Relaxed structures: Pt

In pure Pt, a fraction x of the Pt atoms was replaced by Ag. Every composition used one cell of 4 atoms, and the atoms and the lattice relaxed.

AgPt (P4/mmm), relaxed in r2SCAN (VASP):
{"group": "P4/mmm", "cell": {"a": 2.766, "c": 4.238}, "sites": [["Ag", "1a", 0, 0, 0], ["Pt", "1d", 0.5, 0.5, 0.5]]}

Ag3Pt (Pm-3m), relaxed in PBE (SIESTA):
{"group": "Pm-3m", "cell": {"a": 4.103}, "sites": [["Ag", "3d", 0, 0, 0.5], ["Pt", "1b", 0.5, 0.5, 0.5]]}
